Relaxed structures: HfZr2Se6

In a sheet of HfZr2Se6, every Hf atom was replaced by Ti, V, Sn or Pt. Each began in the structure of HfZr2Se6, and the atoms and the in-plane lattice relaxed within its symmetry.

A sheet of HfZr2Se6, relaxed in LDA (GPAW):
9
Lattice="6.3952 0 0 -3.1976 5.5384 0 0 0 16.1884" pbc="T T F"
Se 4.278 0 6.528
Se 1.058 1.833 6.528
Se -2.139 3.705 6.528
Hf 0 0 8.094
Zr 3.198 1.846 8.094
Zr 0 3.692 8.094
Se 2.117 0 9.66
Se -1.058 1.833 9.66
Se 2.139 3.705 9.66

A sheet of Zr2TiSe6, relaxed in LDA (GPAW):
9
Lattice="6.2481 0 0 -3.124 5.411 0 0 0 16.1418" pbc="T T F"
Se 4.243 0 6.504
Se 1.003 1.736 6.504
Se -2.122 3.675 6.504
Ti 0 0 8.071
Zr 3.124 1.804 8.071
Zr 0 3.607 8.071
Se 2.005 0 9.637
Se -1.003 1.736 9.637
Se 2.122 3.675 9.637

A sheet of Zr2VSe6, spin-polarized, relaxed in LDA (GPAW):
9
Lattice="6.1517 0 0 -3.0759 5.3275 0 0 0 16.1319" pbc="T T F"
Se 4.208 0 6.488
Se 0.972 1.683 6.488
Se -2.104 3.644 6.488
V 0 0 8.066
Zr 3.076 1.776 8.066
Zr 0 3.552 8.066
Se 1.944 0 9.644
Se -0.972 1.683 9.644
Se 2.104 3.644 9.644

A sheet of Zr2SnSe6, relaxed in LDA (GPAW):
9
Lattice="6.4656 0 0 -3.2328 5.5994 0 0 0 16.1754" pbc="T T F"
Se 4.281 0 6.508
Se 1.092 1.892 6.508
Se -2.141 3.708 6.508
Sn 0 0 8.088
Zr 3.233 1.866 8.088
Zr 0 3.733 8.088
Se 2.184 0 9.667
Se -1.092 1.892 9.667
Se 2.141 3.708 9.667

A sheet of Zr2PtSe6, relaxed in LDA (GPAW):
9
Lattice="6.2093 0 0 -3.1046 5.3774 0 0 0 16.1497" pbc="T T F"
Se 4.237 0 6.492
Se 0.986 1.708 6.492
Se -2.118 3.669 6.492
Pt 0 0 8.075
Zr 3.105 1.792 8.075
Zr 0 3.585 8.075
Se 1.973 0 9.658
Se -0.986 1.708 9.658
Se 2.118 3.669 9.658

A sheet of Zr2PtSe6, held on the lattice of HfZr2Se6, relaxed in LDA (GPAW):
9
Lattice="6.3945 0 0 -3.1972 5.5378 0 0 0 16.1884" pbc="T T F"
Se 4.375 0 6.573
Se 1.01 1.749 6.573
Se -2.188 3.789 6.573
Pt 0 0 8.094
Zr 3.197 1.846 8.094
Zr 0 3.692 8.094
Se 2.019 0 9.615
Se -1.01 1.749 9.615
Se 2.188 3.789 9.615
